Relaxed structures from a DFT study of Si on Hf's site in HfO2 (Pca21)

They can include metastable forms and reference structures, such as a clean host or a free molecule. Learned potentials proposed many of the starting structures, and made any amorphous part.

A periodic cell (Hf31O64Si, charge +2), relaxed in r2SCAN:
96
Lattice="10.4923 0 0 5.2462 -10.0601 0 5.2462 0 -10.1175" pbc="T T T"
Hf 15.911 -8.879 -10.1
Hf 18.51 -6.218 -10.111
Hf 13.261 -1.217 -10.116
Hf 13.322 -6.113 -9.988
Hf 8.108 -1.246 -9.999
O 11.626 -7.99 -9.548
O 20.031 -9.737 -9.081
O 17.161 -5.217 -8.864
O 9.286 -4.821 -8.863
O 14.517 -4.835 -8.866
O 12.03 -0.115 -8.853
O 14.637 -9.919 -8.839
O 11.901 -5.195 -8.79
O 6.821 -0.352 -8.735
O 8.637 -7.186 -8.357
O 11.277 -2.811 -8.374
O 16.482 -7.843 -8.349
O 13.876 -7.212 -8.301
O 5.981 -2.879 -8.322
O 8.685 -2.242 -8.281
O 13.879 -2.099 -8.329
O 11.296 -7.867 -8.104
Hf 5.184 -1.112 -7.665
Hf 13.029 -8.957 -7.596
Hf 18.227 -8.817 -7.575
Hf 15.591 -6.197 -7.559
Hf 7.692 -3.859 -7.569
Hf 12.974 -3.792 -7.56
Hf 10.291 -6.087 -7.541
Hf 10.398 -1.198 -7.535
O 9.134 -9.864 -6.44
O 14.357 -9.885 -6.313
O 6.469 -5.213 -6.312
O 11.707 -5.174 -6.301
O 9.088 -4.831 -6.309
O 14.336 -4.834 -6.333
O 6.491 -0.189 -6.297
O 11.741 -0.162 -6.312
O 7.171 -7.88 -5.797
O 12.427 -7.893 -5.785
O 9.777 -7.203 -5.819
O 15.051 -7.207 -5.789
O 7.183 -2.858 -5.768
O 12.403 -2.822 -5.811
O 4.569 -2.164 -5.829
O 9.812 -2.167 -5.756
Hf 10.698 -8.87 -5.094
Hf 15.905 -8.885 -5.053
Hf 13.284 -6.198 -5.074
Hf 5.42 -3.834 -5.055
Hf 13.349 -1.178 -5.126
Hf 8.033 -6.204 -5.042
Hf 10.676 -3.844 -5.01
Hf 8.048 -1.174 -5.04
O 9.275 -9.868 -3.844
O 14.547 -9.877 -3.783
O 6.663 -5.218 -3.781
O 11.925 -5.213 -3.782
O 9.293 -4.872 -3.777
O 14.544 -4.851 -3.802
O 11.927 -0.255 -3.776
O 6.658 -0.189 -3.781
O 6.015 -7.874 -3.282
O 11.173 -7.871 -3.284
O 8.559 -7.231 -3.266
O 13.831 -7.224 -3.311
O 3.358 -2.207 -3.323
O 5.978 -2.863 -3.236
O 11.211 -2.858 -3.232
O 8.607 -2.185 -3.233
Hf 7.736 -8.972 -2.666
Hf 12.894 -8.854 -2.558
Hf 5.067 -6.233 -2.576
Hf 10.299 -6.214 -2.507
Hf 7.715 -3.876 -2.533
Hf 12.963 -3.86 -2.538
Hf 5.057 -1.206 -2.533
Hf 10.313 -1.172 -2.522
O 8.915 -9.949 -1.277
O 14.212 -9.872 -1.27
O 11.683 -5.201 -1.256
O 3.846 -4.943 -1.265
O 6.187 -9.734 -1.243
O 6.484 -5.377 -1.218
O 9.093 -4.841 -1.238
O 6.37 -0.187 -1.248
O 4.453 -7.462 -0.85
O 12.294 -7.819 -0.786
O 9.525 -7.332 -0.776
O 1.899 -2.777 -0.779
O 4.556 -2.243 -0.754
O 7.187 -2.914 -0.73
O 9.813 -2.126 -0.722
Si 4.995 -8.958 -0.309
Hf 5.437 -3.894 -0.005
Hf 10.684 -3.827 -0.012

A periodic cell (Hf31O64Si, charge +1, atomic moments summing to 0.9 μB), relaxed in r2SCAN:
96
Lattice="10.4923 0 0 5.2462 -10.0601 0 5.2462 0 -10.1175" pbc="T T T"
Hf 13.282 -6.175 -10.083
Hf 18.463 -6.214 -10.044
Si 10.818 -8.728 -9.577
O 11.894 -10.037 -8.978
O 19.977 -9.729 -9.031
O 14.56 -9.885 -8.878
O 9.265 -4.805 -8.851
O 14.504 -4.841 -8.862
O 11.975 -0.145 -8.899
O 11.888 -5.213 -8.832
O 17.136 -5.208 -8.842
O 5.963 -2.814 -8.354
O 11.208 -2.839 -8.377
O 16.442 -7.855 -8.339
O 8.564 -7.152 -8.266
O 13.798 -7.192 -8.295
O 8.534 -2.126 -8.306
O 13.829 -2.104 -8.319
O 11.159 -7.876 -8.177
Hf 18.183 -8.85 -7.607
Hf 15.557 -6.198 -7.564
Hf 7.688 -3.823 -7.582
Hf 12.937 -3.818 -7.582
Hf 10.333 -1.184 -7.617
Hf 5.084 -1.15 -7.641
Hf 13.018 -8.88 -7.54
Hf 10.286 -6.121 -7.528
O 9.091 -9.862 -6.412
O 6.483 -0.194 -6.394
O 11.707 -0.182 -6.382
O 14.355 -9.881 -6.347
O 6.429 -5.208 -6.323
O 11.687 -5.191 -6.302
O 9.05 -4.845 -6.313
O 14.298 -4.837 -6.323
O 7.153 -7.893 -5.805
O 12.426 -7.904 -5.75
O 15.025 -7.209 -5.785
O 7.146 -2.864 -5.79
O 12.391 -2.842 -5.809
O 4.545 -2.163 -5.836
O 9.792 -2.194 -5.832
O 9.784 -7.194 -5.74
Hf 10.668 -8.899 -5.082
Hf 15.906 -8.913 -5.083
Hf 5.399 -3.84 -5.071
Hf 8.058 -1.2 -5.077
Hf 13.296 -1.176 -5.115
Hf 8.03 -6.238 -5.035
Hf 13.283 -6.207 -5.035
Hf 10.656 -3.84 -5.008
O 14.527 -9.894 -3.856
O 11.897 -0.201 -3.881
O 9.255 -9.892 -3.837
O 6.639 -5.248 -3.792
O 11.919 -5.237 -3.777
O 9.283 -4.899 -3.793
O 14.549 -4.872 -3.794
O 6.644 -0.226 -3.84
O 5.955 -7.93 -3.252
O 11.175 -7.921 -3.258
O 5.95 -2.882 -3.262
O 8.6 -2.26 -3.344
O 3.325 -2.22 -3.313
O 8.52 -7.243 -3.199
O 13.855 -7.23 -3.224
O 11.213 -2.893 -3.224
Hf 12.948 -8.931 -2.565
Hf 5.113 -6.232 -2.589
Hf 5.056 -1.199 -2.566
Hf 7.637 -9.001 -2.549
Hf 10.287 -6.259 -2.525
Hf 7.704 -3.874 -2.549
Hf 12.948 -3.886 -2.509
Hf 10.312 -1.162 -2.502
O 1.326 -0.375 -1.375
O 8.915 -0.024 -1.436
O 9.068 -9.865 -1.278
O 11.665 -5.275 -1.251
O 3.846 -5.064 -1.254
O 9.057 -4.863 -1.263
O 6.38 -0.199 -1.293
O 6.448 -5.309 -1.249
O 7.148 -2.88 -0.761
O 4.493 -2.24 -0.787
O 12.468 -7.9 -0.727
O 9.691 -7.251 -0.708
O 1.958 -2.958 -0.693
O 9.784 -2.226 -0.738
O 6.897 -7.998 -0.472
O 4.731 -7.624 -0.485
Hf 2.773 -1.179 -0.056
Hf 8.036 -1.189 -0.06
Hf 10.664 -8.91 -0.016
Hf 5.415 -3.883 -0.02
Hf 10.66 -3.871 -0.02

A periodic cell (Hf63O128Si), relaxed in r2SCAN:
192
Lattice="0 10.0601 10.1175 0 10.0601 -10.1175 -10.4923 10.0601 0" pbc="T T T"
O -0.964 10.357 -9.139
O -3.8 14.883 -8.868
O -6.443 15.271 -8.847
O -1.914 12.938 -8.261
O -7.125 17.931 -8.276
Hf -0.125 8.97 -7.708
Hf -2.806 11.275 -7.581
Hf -5.423 13.916 -7.569
Hf -8.045 16.247 -7.564
O -1.388 10.257 -6.438
O -9.262 19.936 -6.368
O -4.038 14.901 -6.329
O -6.669 15.266 -6.313
O -0.688 7.904 -5.816
O -3.33 12.227 -5.778
O -5.956 12.912 -5.758
O -0.703 12.902 -5.79
O -8.57 17.257 -5.776
O -3.337 17.269 -5.806
O -5.942 17.945 -5.77
O -8.593 22.318 -5.839
Hf -2.424 8.892 -5.1
Hf -2.443 13.913 -5.058
Hf -10.335 16.29 -5.053
Hf -7.693 18.94 -5.063
Hf -10.307 21.284 -5.087
Hf -5.083 11.215 -5.043
Hf -7.709 13.904 -5.029
Hf -5.068 16.26 -5.048
O -1.191 5.2 -3.775
O -3.823 9.859 -3.802
O -6.448 10.242 -3.775
O -1.211 10.242 -3.85
O -9.081 14.903 -3.781
O -3.824 14.9 -3.802
O -1.2 15.248 -3.798
O -6.451 15.259 -3.79
O -9.082 19.929 -3.819
O -3.842 19.92 -3.803
O -6.463 20.307 -3.794
O -9.077 24.959 -3.793
O -1.914 7.863 -3.291
O -4.549 12.231 -3.252
O -1.921 12.901 -3.255
O -4.548 17.257 -3.253
O -7.181 17.932 -3.263
O -1.898 17.896 -3.33
O -9.796 22.287 -3.278
O -7.183 22.972 -3.265
O -7.2 12.908 -3.201
O -9.787 17.263 -3.249
Hf -0.164 3.817 -2.503
Hf -2.781 6.181 -2.516
Hf -5.433 8.87 -2.518
Hf -0.189 8.88 -2.549
Hf -2.811 11.227 -2.537
Hf -5.43 13.904 -2.521
Hf -0.173 13.903 -2.529
Hf -8.045 16.257 -2.524
Hf -2.791 16.266 -2.541
Hf -5.441 18.939 -2.528
Hf -8.056 21.291 -2.534
Hf -8.125 11.253 -2.428
O -1.725 20.038 -1.48
O -4.082 9.883 -1.263
O -1.442 10.222 -1.294
O -4.053 14.89 -1.263
O -6.664 15.268 -1.261
O -1.428 15.263 -1.27
O -9.325 19.929 -1.271
O -4.191 19.966 -1.254
O -6.737 20.293 -1.257
O -9.292 24.981 -1.262
O -1.413 5.09 -1.238
O -6.779 10.174 -1.244
O -9.289 14.872 -1.244
O -0.722 7.841 -0.76
O -3.345 17.273 -0.759
O -8.601 27.403 -0.78
O -3.312 7.185 -0.729
O -5.929 7.862 -0.699
O -3.333 12.236 -0.725
O -5.986 12.878 -0.732
O -0.714 12.908 -0.727
O -8.584 17.25 -0.724
O -5.981 17.926 -0.729
O -0.723 17.905 -0.725
O -8.593 22.307 -0.737
O -3.346 22.283 -0.726
O -5.973 22.976 -0.742
O -0.629 2.584 -0.63
O -8.622 12.217 -0.563
Hf -2.422 3.769 0.038
Hf -5.054 6.172 -0.003
Hf -2.448 8.873 -0.003
Hf -5.064 11.24 0.02
Hf -7.688 13.932 0.032
Hf -2.455 13.919 0
Hf -10.312 16.254 0.013
Hf -5.069 16.267 -0.007
Hf -7.71 18.929 0.009
Hf -2.477 18.945 -0.014
Hf -10.322 21.297 -0.001
Hf -5.111 21.305 0.011
Hf -7.701 23.978 -0.001
Hf -10.322 26.332 -0.003
Hf -7.654 8.828 0.089
Si -10.143 11.399 0.13
O -8.997 9.948 1.215
O -1.195 10.239 1.24
O -1.168 5.194 1.276
O -3.796 9.874 1.266
O -6.388 10.232 1.289
O -9.053 14.911 1.286
O -3.806 14.929 1.266
O -6.429 15.281 1.268
O -1.194 15.306 1.271
O -9.066 19.941 1.271
O -3.775 19.979 1.263
O -6.438 20.291 1.273
O -9.069 24.97 1.27
O -9.797 12.218 1.686
O -4.516 7.191 1.797
O -1.895 7.868 1.782
O -4.521 12.252 1.795
O -7.142 12.929 1.822
O -1.907 12.925 1.801
O -9.768 17.276 1.791
O -4.503 17.301 1.78
O -7.148 17.941 1.815
O -1.877 18.021 1.814
O -9.783 22.298 1.807
O -4.544 22.314 1.814
O -7.157 22.964 1.797
O -9.73 27.377 1.76
Hf -0.144 3.846 2.542
Hf -2.777 6.19 2.528
Hf -0.165 8.889 2.526
Hf -7.99 11.237 2.52
Hf -2.778 11.243 2.531
Hf -5.396 13.933 2.543
Hf -0.171 13.919 2.534
Hf -2.77 16.304 2.529
Hf -5.408 18.946 2.544
Hf -8.037 21.297 2.539
Hf -5.365 8.869 2.553
Hf -8.036 16.279 2.555
O -1.414 5.206 3.793
O -4.026 9.888 3.789
O -6.649 10.245 3.794
O -1.407 10.245 3.761
O -9.289 14.919 3.804
O -4.028 14.927 3.79
O -6.654 15.281 3.795
O -1.419 15.283 3.801
O -9.279 19.927 3.824
O -4.03 19.937 3.789
O -6.66 20.309 3.803
O -9.296 24.973 3.8
O -0.709 7.879 4.295
O -3.329 12.244 4.333
O -5.954 12.917 4.33
O -0.709 12.909 4.328
O -3.33 17.28 4.323
O -5.949 17.952 4.339
O -8.571 22.299 4.323
O -8.57 17.274 4.35
Hf -2.437 8.884 5.055
Hf -5.079 11.236 5.06
Hf -7.699 13.922 5.056
Hf -2.443 13.916 5.071
Hf -10.327 16.288 5.085
Hf -5.067 16.274 5.071
Hf -7.697 18.959 5.093
Hf -10.319 21.296 5.061
O -1.196 10.25 6.267
O -3.82 14.909 6.316
O -6.452 15.273 6.314
O -9.064 19.918 6.419
O -4.572 12.249 6.841
O -9.774 22.326 6.819
O -1.911 12.912 6.884
O -9.794 17.273 6.868
O -4.528 17.253 6.881
O -7.14 17.922 6.85
Hf -0.224 8.934 7.649
Hf -2.839 11.232 7.578
Hf -5.431 13.924 7.585
Hf -8.061 16.272 7.575
O -4.046 14.889 8.84
O -6.679 15.284 8.853
O -9.673 20.289 8.941

A periodic cell (Hf63O128Si, charge +2), relaxed in r2SCAN:
192
Lattice="0 10.0601 10.1175 0 10.0601 -10.1175 -10.4923 10.0601 0" pbc="T T T"
O -1.085 10.43 -8.966
O -3.823 14.889 -8.853
O -6.456 15.273 -8.844
O -1.955 12.978 -8.204
O -7.129 17.927 -8.222
Hf -0.165 8.953 -7.671
Hf -2.789 11.257 -7.582
Hf -5.412 13.908 -7.576
Hf -8.055 16.229 -7.554
O -1.399 10.248 -6.376
O -9.259 19.925 -6.433
O -4.034 14.899 -6.319
O -6.66 15.277 -6.317
O -0.693 7.896 -5.833
O -3.333 12.22 -5.769
O -5.96 12.91 -5.776
O -0.697 12.913 -5.766
O -8.573 17.253 -5.771
O -3.335 17.27 -5.792
O -8.576 22.286 -5.835
O -5.927 17.953 -5.749
Hf -2.44 8.89 -5.073
Hf -7.708 13.926 -5.061
Hf -2.447 13.897 -5.053
Hf -7.683 18.932 -5.063
Hf -10.308 21.282 -5.082
Hf -5.078 11.22 -5.048
Hf -10.335 16.295 -5.042
Hf -5.064 16.257 -5.047
O -1.19 5.2 -3.775
O -3.837 9.853 -3.789
O -1.211 10.242 -3.821
O -6.462 10.261 -3.766
O -9.079 14.902 -3.779
O -3.833 14.885 -3.79
O -6.45 15.268 -3.791
O -1.21 15.259 -3.788
O -9.079 19.924 -3.838
O -3.85 19.928 -3.812
O -6.456 20.301 -3.796
O -9.08 24.936 -3.803
O -1.906 7.859 -3.283
O -4.553 12.232 -3.253
O -7.173 12.927 -3.262
O -7.16 17.935 -3.254
O -1.929 17.912 -3.282
O -9.785 22.279 -3.272
O -7.163 22.959 -3.262
O -1.927 12.903 -3.236
O -4.533 17.247 -3.238
O -9.781 17.262 -3.238
Hf -0.154 3.851 -2.507
Hf -2.786 6.188 -2.508
Hf -5.459 8.861 -2.509
Hf -0.188 8.881 -2.533
Hf -2.823 11.224 -2.525
Hf -8.028 11.324 -2.502
Hf -5.42 13.914 -2.53
Hf -0.175 13.892 -2.527
Hf -2.809 16.225 -2.524
Hf -8.035 16.261 -2.517
Hf -5.419 18.933 -2.531
Hf -8.045 21.281 -2.535
O -4.126 9.892 -1.251
O -6.9 10.102 -1.254
O -1.451 10.222 -1.271
O -4.064 14.884 -1.255
O -6.677 15.23 -1.253
O -1.428 15.262 -1.258
O -9.294 19.923 -1.266
O -4.003 19.921 -1.278
O -1.522 20.241 -1.298
O -6.655 20.297 -1.264
O -9.294 24.993 -1.263
O -1.408 5.113 -1.245
O -9.278 14.848 -1.242
O -6.082 12.797 -0.797
O -0.745 17.934 -0.754
O -3.342 22.291 -0.76
O -8.653 27.458 -0.844
O -3.314 7.189 -0.716
O -5.941 7.84 -0.686
O -0.716 7.853 -0.737
O -3.363 12.245 -0.714
O -0.715 12.903 -0.714
O -8.571 17.242 -0.711
O -3.338 17.241 -0.716
O -5.955 17.931 -0.731
O -8.585 22.297 -0.736
O -5.961 22.969 -0.718
O -8.75 12.061 -0.621
O -0.663 2.72 -0.447
Hf -2.43 3.791 0.048
Hf -5.046 6.157 0.012
Hf -2.448 8.868 0.021
Hf -5.076 11.24 0.043
Hf -7.729 13.879 0.018
Hf -2.455 13.911 0.011
Hf -10.314 16.257 0.018
Hf -5.093 16.253 0.012
Hf -7.692 18.937 0.012
Hf -2.492 18.888 0.043
Hf -10.316 21.289 0.01
Hf -5.07 21.286 0.001
Hf -7.7 23.961 0.013
Hf -10.33 26.327 -0.006
Hf -7.626 8.753 0.141
Si -10.248 11.475 0.289
O -9.109 10.023 1.003
O -6.465 15.235 1.248
O -1.204 5.237 1.281
O -3.803 9.879 1.276
O -6.415 10.205 1.29
O -1.19 10.244 1.266
O -9.078 14.892 1.276
O -3.828 14.911 1.274
O -1.204 15.313 1.277
O -9.062 19.93 1.298
O -3.801 19.949 1.264
O -6.438 20.297 1.272
O -9.088 24.982 1.262
O -9.717 27.413 1.725
O -4.519 7.195 1.804
O -1.902 7.892 1.823
O -9.8 12.238 1.769
O -4.532 12.244 1.802
O -7.156 12.888 1.787
O -1.913 12.931 1.811
O -9.781 17.263 1.811
O -4.522 17.279 1.795
O -7.145 17.926 1.799
O -1.902 18.001 1.809
O -9.781 22.3 1.811
O -4.537 22.301 1.788
O -7.168 22.973 1.818
Hf -0.184 3.883 2.545
Hf -2.787 6.196 2.534
Hf -8.005 11.213 2.498
Hf -2.772 11.244 2.538
Hf -5.411 13.926 2.545
Hf -0.177 13.916 2.534
Hf -8.041 16.267 2.541
Hf -2.797 16.271 2.545
Hf -5.355 8.867 2.569
Hf -0.159 8.886 2.556
Hf -5.421 18.946 2.552
Hf -8.037 21.298 2.56
O -1.408 5.214 3.803
O -4.021 9.887 3.793
O -6.649 10.247 3.79
O -1.412 10.25 3.79
O -9.282 14.896 3.792
O -4.034 14.916 3.795
O -6.66 15.273 3.79
O -1.423 15.275 3.805
O -4.035 19.935 3.791
O -6.67 20.295 3.812
O -9.297 24.973 3.797
O -9.292 19.931 3.885
O -0.712 7.884 4.348
O -3.329 12.24 4.348
O -5.956 12.911 4.321
O -0.71 12.906 4.337
O -8.581 17.266 4.334
O -3.337 17.272 4.331
O -5.965 17.95 4.349
O -8.581 22.296 4.353
Hf -2.457 8.894 5.038
Hf -5.094 11.229 5.044
Hf -10.329 16.24 5.042
Hf -7.699 13.897 5.053
Hf -2.448 13.925 5.069
Hf -5.074 16.275 5.08
Hf -7.706 18.939 5.106
Hf -10.335 21.317 5.1
O -1.216 10.226 6.322
O -3.82 14.902 6.326
O -6.454 15.259 6.32
O -9.066 19.895 6.549
O -4.551 12.247 6.842
O -9.79 17.224 6.82
O -7.142 17.894 6.836
O -1.886 12.908 6.891
O -4.537 17.254 6.89
O -9.761 22.328 6.85
Hf -0.241 8.758 7.531
Hf -2.87 11.28 7.526
Hf -5.432 13.924 7.602
Hf -8.044 16.235 7.564
O -4.043 14.891 8.85
O -0.077 10.417 8.941
O -6.684 15.273 8.856

A periodic cell (Hf63O128Si, charge +4), relaxed in r2SCAN:
192
Lattice="0 10.0601 10.1175 0 10.0601 -10.1175 -10.4923 10.0601 0" pbc="T T T"
O -1.062 10.14 -8.917
O -6.476 15.272 -8.862
O -9.159 19.923 -8.948
O -3.88 14.927 -8.818
O -1.876 12.91 -8.358
O -7.177 17.952 -8.32
Hf -2.78 11.261 -7.567
Hf -5.434 13.918 -7.585
Hf -8.041 16.242 -7.604
Hf -0.157 8.805 -7.531
O -1.417 10.224 -6.364
O -9.263 19.933 -6.37
O -4.044 14.911 -6.316
O -6.656 15.283 -6.338
O -8.617 22.319 -5.897
O -3.34 12.239 -5.816
O -5.95 12.908 -5.824
O -0.739 12.899 -5.816
O -8.582 17.274 -5.802
O -3.329 17.28 -5.762
O -5.955 17.949 -5.779
O -0.71 7.882 -5.75
Hf -2.468 8.873 -5.057
Hf -5.07 11.238 -5.076
Hf -7.677 13.905 -5.102
Hf -10.297 16.272 -5.085
Hf -5.07 16.276 -5.065
Hf -7.692 18.942 -5.055
Hf -10.32 21.286 -5.08
Hf -2.465 13.904 -5.045
O -1.19 5.254 -3.806
O -3.84 9.861 -3.796
O -6.444 10.227 -3.826
O -1.214 10.239 -3.821
O -9.058 14.9 -3.81
O -3.844 14.894 -3.797
O -6.454 15.286 -3.815
O -1.216 15.261 -3.789
O -9.079 19.926 -3.822
O -3.804 19.934 -3.784
O -6.434 20.286 -3.802
O -9.068 24.95 -3.791
O -7.087 12.88 -3.365
O -4.521 12.237 -3.281
O -1.916 12.895 -3.262
O -9.767 22.291 -3.297
O -7.137 22.935 -3.278
O -1.924 7.868 -3.244
O -9.764 17.24 -3.241
O -4.522 17.255 -3.243
O -7.146 17.939 -3.247
O -1.888 17.952 -3.211
Hf -0.087 3.93 -2.681
Hf -5.394 8.839 -2.556
Hf -0.176 8.877 -2.558
Hf -7.921 11.188 -2.642
Hf -5.399 13.953 -2.626
Hf -2.78 6.172 -2.501
Hf -2.792 11.216 -2.534
Hf -0.17 13.89 -2.524
Hf -8.014 16.284 -2.522
Hf -2.784 16.253 -2.529
Hf -5.39 18.947 -2.524
Hf -8.031 21.269 -2.532
O -3.988 9.788 -1.265
O -6.614 10.145 -1.321
O -1.4 10.218 -1.271
O -4.064 14.853 -1.269
O -6.643 15.226 -1.27
O -1.421 15.267 -1.26
O -9.27 19.883 -1.273
O -3.951 19.917 -1.261
O -6.627 20.293 -1.273
O -9.291 24.951 -1.27
O -1.373 4.886 -1.243
O -9.301 14.798 -1.225
O -7.603 12.362 -0.855
O -0.723 7.802 -0.774
O -6.15 12.718 -0.809
O -8.585 27.341 -0.751
O -3.28 7.118 -0.678
O -5.927 7.852 -0.729
O -3.445 12.235 -0.74
O -0.745 12.875 -0.736
O -8.55 17.186 -0.682
O -3.3 17.224 -0.712
O -5.937 17.93 -0.729
O -0.666 17.997 -0.701
O -8.582 22.275 -0.748
O -3.197 22.298 -0.723
O -5.921 22.951 -0.722
Hf -5.099 6.187 0.006
Hf -7.645 8.832 -0.015
Hf -2.421 8.845 -0.002
Si -10.377 10.522 0.034
Hf -5.001 11.073 0.031
Hf -2.458 13.896 0.007
Hf -10.329 16.259 0.029
Hf -5.05 16.26 -0.004
Hf -7.676 18.933 0.003
Hf -2.454 18.894 0.033
Hf -10.31 21.271 -0.001
Hf -5.035 21.279 0.003
Hf -7.7 23.948 -0.004
Hf -10.325 26.295 -0.007
Hf -2.602 3.898 0.108
Hf -7.742 14.125 0.143
O -10.028 12.188 0.332
O -6.406 20.292 1.245
O -9.085 24.946 1.244
O -1.27 5.257 1.273
O -3.829 9.836 1.262
O -6.473 10.227 1.255
O -1.201 10.231 1.261
O -9.144 14.927 1.333
O -3.849 14.879 1.265
O -6.462 15.297 1.27
O -1.217 15.257 1.254
O -9.055 19.928 1.262
O -3.759 19.959 1.276
O -4.557 7.203 1.823
O -1.914 7.902 1.825
O -9.807 12.247 1.809
O -4.554 12.201 1.786
O -7.188 12.927 1.803
O -1.921 12.901 1.814
O -9.799 17.276 1.804
O -4.528 17.265 1.782
O -1.924 17.927 1.824
O -7.163 17.957 1.828
O -9.783 22.283 1.804
O -4.493 22.336 1.758
O -7.159 22.964 1.803
O -9.789 27.286 1.804
Hf -7.992 11.195 2.516
Hf -2.786 11.224 2.543
Hf -0.167 13.903 2.525
Hf -2.804 16.235 2.534
Hf -5.397 18.935 2.537
Hf -8.036 21.285 2.532
Hf -0.246 3.952 2.584
Hf -2.82 6.255 2.56
Hf -5.418 8.868 2.562
Hf -0.166 8.899 2.552
Hf -5.414 13.881 2.554
Hf -8.052 16.319 2.6
O -1.436 5.22 3.805
O -4.034 9.873 3.798
O -6.661 10.247 3.787
O -1.402 10.264 3.817
O -9.316 14.926 3.821
O -4.04 14.885 3.801
O -6.673 15.255 3.793
O -1.412 15.264 3.791
O -9.282 19.935 3.81
O -4.038 19.941 3.792
O -6.654 20.294 3.779
O -9.273 24.956 3.777
O -3.316 12.236 4.334
O -5.953 12.889 4.335
O -3.336 17.253 4.329
O -5.948 17.923 4.332
O -0.707 7.888 4.356
O -0.673 12.926 4.378
O -8.588 17.27 4.353
O -8.573 22.273 4.356
Hf -7.678 18.932 5.045
Hf -2.438 8.896 5.077
Hf -5.051 11.227 5.082
Hf -7.704 13.9 5.055
Hf -2.441 13.907 5.062
Hf -5.064 16.241 5.071
Hf -10.334 16.268 5.097
Hf -10.31 21.294 5.084
O -3.796 14.871 6.342
O -6.442 15.248 6.319
O -9.062 19.892 6.345
O -1.185 10.237 6.365
O -7.131 17.917 6.848
O -4.469 12.223 6.884
O -1.808 12.896 6.89
O -4.5 17.207 6.89
O -9.773 17.251 6.876
O -9.701 22.293 6.968
Hf -0.139 8.865 7.571
Hf -2.744 11.244 7.599
Hf -5.414 13.892 7.586
Hf -8.026 16.236 7.582
O -6.67 15.248 8.848
O -4.064 14.886 8.876
O -9.282 20.081 8.918
O -1.215 10.361 8.961
